Relaxed structures: TaVC

Films of TaVC with (11-20) faces were cut to different thicknesses. Each has the bulk's composition, and bare surfaces. The in-plane lattice was held at the bulk's, and all atoms relaxed.

The (11-20) surface of TaVC (P3m1), 4.5 Å film, relaxed in PBE (VASP):
9
Lattice="4.7423 0 0 0 5.2398 0 0 0 16.0254" pbc="T T F"
C 4.684 2.619 6.498
Ta 1.245 4.231 6.641
V 3.549 1.048 6.802
Ta 1.234 1.715 8.013
V 3.568 3.504 8.013
C 4.698 5.183 8.013
V 3.549 1.048 9.223
Ta 1.245 4.231 9.385
C 4.684 2.619 9.527

The (11-20) surface of TaVC (P3m1), 6.1 Å film, relaxed in PBE (VASP):
12
Lattice="4.7423 0 0 0 5.2398 0 0 0 17.5381" pbc="T T F"
C 4.649 2.63 6.513
Ta 1.204 4.273 6.593
V 3.599 1.014 6.695
Ta 1.239 1.72 7.975
V 3.59 3.494 7.999
C 4.689 5.21 8.003
V 3.59 0.874 9.539
C 4.689 2.59 9.535
Ta 1.239 4.34 9.563
V 3.599 3.633 10.843
Ta 1.204 1.653 10.945
C 4.649 0.01 11.025

The (11-20) surface of TaVC (P3m1), 7.6 Å film, relaxed in PBE (VASP):
15
Lattice="4.7423 0 0 0 5.2398 0 0 0 19.0509" pbc="T T F"
C 4.658 2.623 6.545
Ta 1.142 4.31 6.555
V 3.631 0.965 6.662
Ta 1.273 1.724 7.968
V 3.557 3.504 7.996
C 4.683 5.225 8.008
V 3.637 0.879 9.525
C 4.692 2.602 9.525
Ta 1.205 4.356 9.525
C 4.683 5.225 11.043
Ta 1.273 1.724 11.083
V 3.557 3.504 11.055
V 3.631 0.965 12.389
C 4.658 2.623 12.505
Ta 1.142 4.31 12.496
